Relaxed structures: In4GaAlP6

One point defect at a time was put into In4GaAlP6: In vacancy (site 2 of 4); Ga-on-In antisite (site 2 of 4); H interstitial. The perfect cell has 36 atoms. Its lattice was held, and the atoms relaxed.

A neutral In vacancy (site 2 of 4) in In4GaAlP6 (P1), 36-atom cell, relaxed in PBEsol:
35
Lattice="-8.1021 -4.0505 0.0003 -2.0254 2.0257 -8.6134 8.1031 -8.1028 -0.0003" pbc="T T T"
Al -1.941 -6.074 -8.589
Al -10.091 -2.047 -8.594
Al -2.026 -2.009 -8.603
P 2.068 -8.054 -7.434
P -6.098 -4.102 -7.431
P -1.981 -8.123 -7.277
P -2.081 -4.021 -7.285
P 2.023 -4.036 -7.306
P -2.013 -0.01 -7.25
In 0.135 -8.172 -5.813
In -4.027 -8.11 -5.778
In -8.013 -4.021 -5.779
In -4.176 -3.995 -5.793
In -0.026 -4.016 -5.79
In -4.124 -0.045 -5.786
P -4.13 -6.055 -4.281
P 0.07 -6.096 -4.329
P 4.27 -6.104 -4.273
P -0.209 -1.998 -4.258
P 0.779 -10.141 -4.246
P -4.82 -2.016 -4.246
In -1.665 -10.142 -2.799
In 2.13 -6.172 -2.801
In -2.012 -6.078 -2.842
In -2.373 -2.014 -2.783
In 1.905 -1.937 -2.751
P 2.027 -8.263 -1.368
P -6.132 -3.867 -1.359
P -1.94 -8.11 -1.298
P 6.079 -8.093 -1.277
P -2.073 -4.055 -1.295
P 2.019 -4.075 -1.32
Ga 3.977 -8.038 -0.065
Ga -4.146 -4.052 -0.071
Ga 4.069 -4.102 -0.069

A neutral Ga-on-In antisite (site 2 of 4) in In4GaAlP6 (P1), 36-atom cell, relaxed in PBEsol:
36
Lattice="-8.1021 -4.0505 0.0003 -2.0254 2.0257 -8.6134 8.1031 -8.1028 -0.0003" pbc="T T T"
Al -2.015 -2.018 -8.603
P 2.01 -4.065 -7.354
P -6.093 -4.034 -7.352
P -2.004 -8.111 -7.316
P 2.028 -8.105 -7.33
P -2.034 -4.055 -7.34
P -2.01 0.014 -7.318
In 0.025 -8.124 -5.775
In -0.006 -4.053 -5.817
In 4.043 -4.059 -5.83
In -8.083 -4.027 -5.781
In -4.076 -4.029 -5.806
In -4.058 -0.014 -5.793
P -4.063 -6.078 -4.32
P 0.008 -6.074 -4.3
P 4.084 -6.075 -4.305
P -0.032 -2.027 -4.306
P 0.124 -10.129 -4.211
P -4.169 -2.026 -4.231
In -1.984 -10.128 -2.794
Ga 2.033 -10.129 -2.793
In -6.092 -6.05 -2.807
In -2.031 -6.076 -2.801
In 2.047 -6.102 -2.801
In -2.071 -2.026 -2.803
P 2.027 -8.207 -1.361
P -6.079 -3.949 -1.363
P -2.023 -8.102 -1.272
P 6.078 -8.106 -1.276
P -2.023 -4.047 -1.276
P 2.027 -4.049 -1.292
Al 0.015 -12.14 -0.011
Al 0.018 -8.122 -0.008
Ga 4.035 -8.125 -0.029
Ga -4.068 -4.03 -0.032
Ga 4.046 -4.05 -0.006

A neutral H interstitial in In4GaAlP6 (P1), 36-atom cell, relaxed in PBEsol:
37
Lattice="-8.1021 -4.0505 0.0003 -2.0254 2.0257 -8.6134 8.1031 -8.1028 -0.0003" pbc="T T T"
H 2.041 -3.177 -7.908
P -2.028 -8.06 -7.372
P -2.014 -3.996 -7.383
P -2.04 0.05 -7.369
P 2.022 -8.108 -7.323
P -6.081 -3.902 -7.337
P 2.032 -4.448 -7.095
In -8.132 -3.991 -5.851
In -4.032 -4.011 -5.856
In -3.966 -8.116 -5.756
In -0.015 -8.074 -5.829
In -0.073 -4.061 -5.767
In -4.047 0.02 -5.827
P -0.006 -1.976 -4.371
P -0.016 -10.094 -4.318
P -0.007 -6.079 -4.291
P 4.081 -6.09 -4.282
P -4.053 -6.035 -4.347
P -4.048 -2.005 -4.328
In -6.092 -6.001 -2.863
In -2.02 -10.116 -2.778
In 2.02 -10.093 -2.836
In -2.038 -6.028 -2.821
In 2.042 -6.048 -2.812
In -2.014 -1.992 -2.838
P 1.995 -3.977 -1.354
P 2.032 -8.079 -1.3
P 6.085 -8.096 -1.287
P -2.004 -8.049 -1.316
P -6.073 -4.008 -1.31
P -2.026 -4.009 -1.308
Ga -4.061 -7.688 -0.223
Al 0.009 -12.114 -0.027
Ga 4.054 -8.213 -0.046
Al 0.008 -8.053 -0.018
Ga -4.049 -3.976 -0.037
Al -0.005 -3.987 -0.033
